Relaxed structures: NbMoSSe3

In NbMoSSe3, one S atom in 4 was replaced by P or As. All runs used one cell of 24 atoms, in which the atoms and the lattice relaxed.

NbMoSSe3 (P3m1), relaxed in r2SCAN+D3(BJ) (VASP):
{"group": "P3m1", "cell": {"a": 3.349, "c": 12.705}, "sites": [["Mo", "1a", 0, 0, 0.7469], ["Nb", "1c", "2/3", "1/3", 0.2585], ["S", "1a", 0, 0, 0.3779], ["Se", "1a", 0, 0, 0.123], ["Se", "1c", "2/3", "1/3", 0.6179], ["Se", "1c", "2/3", "1/3", 0.8759]]}

P substituting for S in NbMoSSe3 (P3m1), 1 in 4, relaxed in r2SCAN+D3(BJ) (VASP):
{"group": "P3m1", "cell": {"a": 6.728, "c": 12.649}, "sites": [["Mo", "1a", 0, 0, 0.748], ["Mo", "3d", 0.5001, 0.0001, 0.7475], ["Nb", "1b", "1/3", "2/3", 0.2562], ["Nb", "3d", 0.3494, 0.1747, 0.2601], ["P", "1a", 0, 0, 0.3652], ["S", "3d", 0.0066, 0.5033, 0.3794], ["Se", "1a", 0, 0, 0.128], ["Se", "1b", "1/3", "2/3", 0.6183], ["Se", "1b", "1/3", "2/3", 0.8764], ["Se", "3d", 0.0014, 0.5007, 0.1204], ["Se", "3d", 0.3324, 0.1662, 0.6182], ["Se", "3d", 0.3332, 0.1666, 0.8769]]}

P substituting for S in NbMoSSe3 (P3m1), 1 in 4, relaxed in PBE+D3(BJ) (VASP):
{"group": "P3m1", "cell": {"a": 6.659, "c": 12.368}, "sites": [["Mo", "1a", 0, 0, 0.748], ["Mo", "3d", 0.5001, 0.0001, 0.7473], ["Nb", "1b", "1/3", "2/3", 0.2564], ["Nb", "3d", 0.3439, 0.172, 0.2601], ["P", "1a", 0, 0, 0.3743], ["S", "3d", 0.0051, 0.5026, 0.3833], ["Se", "1a", 0, 0, 0.1221], ["Se", "1b", "1/3", "2/3", 0.6137], ["Se", "1b", "1/3", "2/3", 0.8808], ["Se", "3d", 0.0008, 0.5004, 0.1161], ["Se", "3d", 0.3321, 0.166, 0.6134], ["Se", "3d", 0.3334, 0.1667, 0.8813]]}

As substituting for S in NbMoSSe3 (P3m1), 1 in 4, relaxed in r2SCAN+D3(BJ) (VASP):
{"group": "P3m1", "cell": {"a": 6.737, "c": 12.662}, "sites": [["As", "1a", 0, 0, 0.3778], ["Mo", "1a", 0, 0, 0.748], ["Mo", "3d", 0, 0.5, 0.7473], ["Nb", "1b", "1/3", "2/3", 0.2549], ["Nb", "3d", 0.3506, 0.1753, 0.2591], ["S", "3d", 0.0061, 0.5031, 0.3779], ["Se", "1a", 0, 0, 0.1291], ["Se", "1b", "1/3", "2/3", 0.6183], ["Se", "1b", "1/3", "2/3", 0.8761], ["Se", "3d", 0.0015, 0.5008, 0.1194], ["Se", "3d", 0.3322, 0.1661, 0.6184], ["Se", "3d", 0.3334, 0.1667, 0.8766]]}

As substituting for S in NbMoSSe3 (P3m1), 1 in 4, relaxed in PBE+D3(BJ) (VASP):
{"group": "P3m1", "cell": {"a": 6.65, "c": 12.418}, "sites": [["As", "1a", 0, 0, 0.3948], ["Mo", "1a", 0, 0, 0.7482], ["Mo", "3d", 0.0003, 0.5001, 0.7472], ["Nb", "1b", "1/3", "2/3", 0.2567], ["Nb", "3d", 0.334, 0.167, 0.2575], ["S", "3d", 0.0004, 0.5002, 0.3802], ["Se", "1a", 0, 0, 0.1183], ["Se", "1b", "1/3", "2/3", 0.6136], ["Se", "1b", "1/3", "2/3", 0.8806], ["Se", "3d", 0.0002, 0.5001, 0.1162], ["Se", "3d", 0.3318, 0.1659, 0.614], ["Se", "3d", 0.3338, 0.1669, 0.8809]]}
